Hf4Ti2C3N3 (C2/m)

The starting structure is that of Hf2CN (R-3m), with 1/3 of the Hf replaced by Ti in one ordered arrangement.

How was it computed?
The geometry is from PBEsol (VASP, 520 eV cutoff) under symmetry constraints. Values from the machine-learned potential PET-OMat-S follow a separate relaxation.

Computing times, on virtual CPUs of a shared server
Method | k-points | One run
PBEsol (VASP) | 11×11×4 | 2.8 min on 8 CPUs
r2SCAN (VASP) | 11×11×4 | 4.2 min on 12 CPUs
PET-OMat-S | n/a | under 1 s on 1 CPU
One run is the wall time to compute the 12-atom cell from scratch, at fixed geometry with those k-points, plus any analysis of its bands, orbitals and charges, which differs between methods.

The density of states is a broadened average over interpolated bands, and can be 20% or more from the value at the Fermi level itself. The formation energy's elemental references include diamond-cubic C. The k-mesh alone can make changes of about 3% in the density of states, so its trend here is hardly resolved.

Where are the atoms?
Monoclinic, C2/m (No. 12), with a = 10.480 Å, b = 3.163 Å, c = 8.937 Å, β = 115.6°
C 4i (0.1638, 0, 0.328), 2b (0, 1/2, 0)
N 2d (0, 1/2, 1/2), 4i (0.8275, 0, 0.160)
Ti 4i (0.1611, 0, 0.080)
Hf 4i (0.1698, 0, 0.587), 4i (0.4953, 0, 0.242)

What is known of its stability?
At 0 K, PET-OMat-S finds no imaginary vibration in a supercell of 48 atoms.

What does the calculation predict?
Property | PBEsol | PET-OMat-S
Formation energy (eV/atom) | −1.495 | −1.406
Bulk modulus (GPa) | n/a | 239
Density of states within 0.4 eV of E_F (states/eV per atom) | 0.26 | n/a